Relaxed structures: Tl3NbP2Cl2

In Tl3NbP2Cl2, every Tl atom was replaced by Ag or In. Each began in the structure of Tl3NbP2Cl2, and the atoms and the lattice relaxed within its symmetry.

Tl3NbP2Cl2 (Fmm2), unstable to distortion according to a learned potential, relaxed in rev-vdW-DF2 (Quantum ESPRESSO):
{"group": "Fmm2", "cell": {"a": 10.479, "b": 11.627, "c": 7.801}, "sites": [["Cl", "8d", 0.1901, 0, 0.1563], ["Nb", "4a", 0, 0, 0.9903], ["P", "8c", 0, 0.1603, 0.8172], ["Tl", "4a", 0, 0, 0.5443], ["Tl", "8b", 0.25, 0.25, 0.0093]]}

Ag3NbP2Cl2 (Fmm2), unstable to distortion according to a learned potential, relaxed in rev-vdW-DF2 (Quantum ESPRESSO):
{"group": "Fmm2", "cell": {"a": 8.934, "b": 11.008, "c": 6.744}, "sites": [["Ag", "4a", 0, 0, 0.5642], ["Ag", "8b", 0.25, 0.25, 0.4354], ["Cl", "8d", 0.1854, 0, 0.2388], ["Nb", "4a", 0, 0, 0.9868], ["P", "8c", 0, 0.1821, 0.8002]]}

Ag3NbP2Cl2 (Fmm2), unstable to distortion according to a learned potential, relaxed in LDA (SIESTA):
{"group": "Fmm2", "cell": {"a": 8.504, "b": 10.396, "c": 6.543}, "sites": [["Ag", "4a", 0, 0, 0.5442], ["Ag", "8b", 0.25, 0.25, 0.4768], ["Cl", "8d", 0.1915, 0, 0.2334], ["Nb", "4a", 0, 0, 0.97], ["P", "8c", 0, 0.1942, 0.7826]]}

In3NbP2Cl2 (Fmm2), relaxed in rev-vdW-DF2 (Quantum ESPRESSO):
{"group": "Fmm2", "cell": {"a": 11.034, "b": 11.287, "c": 6.465}, "sites": [["Cl", "8c", 0, 0.2075, 0.8344], ["In", "4a", 0, 0, 0.438], ["In", "8b", 0.25, 0.25, 0.0825], ["Nb", "4a", 0, 0, 0.9306], ["P", "8d", 0.1695, 0, 0.1488]]}

In3NbP2Cl2 (Fmm2), relaxed in LDA (SIESTA):
{"group": "Fmm2", "cell": {"a": 10.592, "b": 11.033, "c": 6.201}, "sites": [["Cl", "8c", 0, 0.2105, 0.8277], ["In", "4a", 0, 0, 0.431], ["In", "8b", 0.25, 0.25, 0.1068], ["Nb", "4a", 0, 0, 0.9167], ["P", "8d", 0.1777, 0, 0.1416]]}
